Relaxed structures: Ba2LaRuO6

A uniaxial stress strained Ba2LaRuO6 along [11-20]. Positive strain is tensile. The atoms and the rest of the lattice relaxed, so that the only stress is the imposed one.

Ba2LaRuO6 (R-3), -2% uniaxial strain along [11-20], spin-polarized, not the ground state, relaxed in HSE06:
{"group": "P-1", "cell": {"a": 5.94, "b": 6.001, "c": 6.026, "alpha": 60.84, "beta": 60.95, "gamma": 60.7}, "sites": [["Ba", "2i", 0.2484, 0.2512, 0.2578], ["La", "1a", 0, 0, 0], ["O", "2i", 0.2334, 0.3131, 0.7039], ["O", "2i", 0.2611, 0.7652, 0.6873], ["O", "2i", 0.3266, 0.724, 0.2226], ["Ru", "1h", 0.5, 0.5, 0.5]]}

Ba2LaRuO6 (R-3), -2% uniaxial strain along [11-20], spin-polarized, not the ground state, relaxed in PBEsol:
{"group": "P-1", "cell": {"a": 5.928, "b": 5.963, "c": 6.003, "alpha": 60.86, "beta": 61.08, "gamma": 60.64}, "sites": [["Ba", "2i", 0.2488, 0.25, 0.2584], ["La", "1a", 0, 0, 0], ["O", "2i", 0.2305, 0.314, 0.7005], ["O", "2i", 0.2561, 0.7703, 0.6846], ["O", "2i", 0.3325, 0.7248, 0.215], ["Ru", "1h", 0.5, 0.5, 0.5]]}

Ba2LaRuO6 (R-3), -2% uniaxial strain along [11-20], spin-polarized, not the ground state, relaxed in r2SCAN:
{"group": "P-1", "cell": {"a": 5.963, "b": 6.019, "c": 6.047, "alpha": 60.81, "beta": 60.99, "gamma": 60.72}, "sites": [["Ba", "2i", 0.2488, 0.2506, 0.2571], ["La", "1a", 0, 0, 0], ["O", "2i", 0.2325, 0.3128, 0.7036], ["O", "2i", 0.2611, 0.7649, 0.6889], ["O", "2i", 0.3261, 0.7266, 0.2218], ["Ru", "1h", 0.5, 0.5, 0.5]]}

Ba2LaRuO6 (R-3), -1% uniaxial strain along [11-20], spin-polarized, not the ground state, relaxed in HSE06:
{"group": "P-1", "cell": {"a": 6.0, "b": 6.007, "c": 6.048, "alpha": 60.25, "beta": 60.53, "gamma": 60.08}, "sites": [["Ba", "2i", 0.2482, 0.2478, 0.2567], ["La", "1a", 0, 0, 0], ["O", "2i", 0.2454, 0.3018, 0.695], ["O", "2i", 0.2484, 0.757, 0.696], ["O", "2i", 0.3279, 0.727, 0.2213], ["Ru", "1h", 0.5, 0.5, 0.5]]}

Ba2LaRuO6 (R-3), +1% uniaxial strain along [11-20], spin-polarized, not the ground state, relaxed in HSE06:
{"group": "P-1", "cell": {"a": 5.976, "b": 6.003, "c": 6.026, "alpha": 61.18, "beta": 60.58, "gamma": 60.63}, "sites": [["Ba", "2i", 0.2481, 0.2537, 0.2554], ["La", "1a", 0, 0, 0], ["O", "2i", 0.2363, 0.7291, 0.3107], ["O", "2i", 0.2671, 0.6754, 0.7763], ["O", "2i", 0.3165, 0.2318, 0.7049], ["Ru", "1h", 0.5, 0.5, 0.5]]}

Ba2LaRuO6 (R-3), +1% uniaxial strain along [11-20], spin-polarized, not the ground state, relaxed in PBEsol:
{"group": "P-1", "cell": {"a": 5.933, "b": 5.964, "c": 5.992, "alpha": 61.46, "beta": 60.8, "gamma": 60.93}, "sites": [["Ba", "2i", 0.2482, 0.2548, 0.2559], ["La", "1a", 0, 0, 0], ["O", "2i", 0.2303, 0.726, 0.3143], ["O", "2i", 0.2642, 0.6715, 0.7821], ["O", "2i", 0.3231, 0.2232, 0.7049], ["Ru", "1h", 0.5, 0.5, 0.5]]}

Ba2LaRuO6 (R-3), +1% uniaxial strain along [11-20], spin-polarized, not the ground state, relaxed in r2SCAN:
{"group": "P-1", "cell": {"a": 5.995, "b": 6.022, "c": 6.044, "alpha": 61.24, "beta": 60.61, "gamma": 60.69}, "sites": [["Ba", "2i", 0.2483, 0.2536, 0.2547], ["La", "1a", 0, 0, 0], ["O", "2i", 0.2357, 0.729, 0.3101], ["O", "2i", 0.2663, 0.6759, 0.777], ["O", "2i", 0.3164, 0.2306, 0.7059], ["Ru", "1h", 0.5, 0.5, 0.5]]}

Ba2LaRuO6 (R-3), +2% uniaxial strain along [11-20], spin-polarized, not the ground state, relaxed in HSE06:
{"group": "P-1", "cell": {"a": 5.946, "b": 6.008, "c": 6.035, "alpha": 61.77, "beta": 60.71, "gamma": 60.72}, "sites": [["Ba", "2i", 0.246, 0.2562, 0.2568], ["La", "1a", 0, 0, 0], ["O", "2i", 0.2367, 0.7315, 0.3103], ["O", "2i", 0.2668, 0.6738, 0.7779], ["O", "2i", 0.3135, 0.2352, 0.7003], ["Ru", "1h", 0.5, 0.5, 0.5]]}

Ba2LaRuO6 (R-3), +2% uniaxial strain along [11-20], spin-polarized, not the ground state, relaxed in PBEsol:
{"group": "P-1", "cell": {"a": 5.901, "b": 5.972, "c": 5.997, "alpha": 62.06, "beta": 60.93, "gamma": 61.07}, "sites": [["Ba", "2i", 0.2467, 0.2577, 0.2565], ["La", "1a", 0, 0, 0], ["O", "2i", 0.2302, 0.7251, 0.3142], ["O", "2i", 0.2626, 0.6707, 0.7831], ["O", "2i", 0.3224, 0.2246, 0.7019], ["Ru", "1h", 0.5, 0.5, 0.5]]}

Ba2LaRuO6 (R-3), +2% uniaxial strain along [11-20], spin-polarized, not the ground state, relaxed in r2SCAN:
{"group": "P-1", "cell": {"a": 5.967, "b": 6.027, "c": 6.056, "alpha": 61.82, "beta": 60.69, "gamma": 60.74}, "sites": [["Ba", "2i", 0.2463, 0.2556, 0.256], ["La", "1a", 0, 0, 0], ["O", "2i", 0.2369, 0.734, 0.3089], ["O", "2i", 0.2658, 0.6733, 0.7796], ["O", "2i", 0.3123, 0.2349, 0.6993], ["Ru", "1h", 0.5, 0.5, 0.5]]}

Ba2LaRuO6 (R-3), +2% uniaxial strain along [11-20], spin-polarized, not the ground state, relaxed in HISS:
{"group": "P-1", "cell": {"a": 5.931, "b": 5.993, "c": 6.017, "alpha": 61.76, "beta": 60.68, "gamma": 60.71}, "sites": [["Ba", "2i", 0.2462, 0.256, 0.2558], ["La", "1a", 0, 0, 0], ["O", "2i", 0.2388, 0.7311, 0.3096], ["O", "2i", 0.2675, 0.6744, 0.776], ["O", "2i", 0.3125, 0.2374, 0.7], ["Ru", "1h", 0.5, 0.5, 0.5]]}

Ba2LaRuO6 (R-3), +2% uniaxial strain along [11-20], other dimensions held, spin-polarized, not the ground state, relaxed in HSE06:
{"group": "P-1", "cell": {"a": 6.004, "b": 6.035, "c": 6.035, "alpha": 61.62, "beta": 60.79, "gamma": 60.79}, "sites": [["Ba", "2i", 0.2489, 0.2552, 0.2561], ["La", "1a", 0, 0, 0], ["O", "2i", 0.2352, 0.3127, 0.7269], ["O", "2i", 0.2715, 0.7747, 0.6772], ["O", "2i", 0.3148, 0.7079, 0.2344], ["Ru", "1h", 0.5, 0.5, 0.5]]}

Ba2LaRuO6 (R-3), +2% uniaxial strain along [11-20], other dimensions held, spin-polarized, not the ground state, relaxed in PBEsol:
{"group": "P-1", "cell": {"a": 5.964, "b": 5.995, "c": 5.995, "alpha": 61.94, "beta": 61.11, "gamma": 61.11}, "sites": [["Ba", "2i", 0.2501, 0.2556, 0.2568], ["La", "1a", 0, 0, 0], ["O", "2i", 0.2277, 0.3179, 0.725], ["O", "2i", 0.2716, 0.7811, 0.6729], ["O", "2i", 0.3208, 0.709, 0.2264], ["Ru", "1h", 0.5, 0.5, 0.5]]}

Ba2LaRuO6 (R-3), +2% uniaxial strain along [11-20], other dimensions held, spin-polarized, not the ground state, relaxed in r2SCAN:
{"group": "P-1", "cell": {"a": 6.023, "b": 6.054, "c": 6.054, "alpha": 61.67, "beta": 60.84, "gamma": 60.84}, "sites": [["Ba", "2i", 0.249, 0.2546, 0.2555], ["La", "1a", 0, 0, 0], ["O", "2i", 0.2347, 0.312, 0.7284], ["O", "2i", 0.271, 0.7759, 0.6772], ["O", "2i", 0.3141, 0.7082, 0.2337], ["Ru", "1h", 0.5, 0.5, 0.5]]}
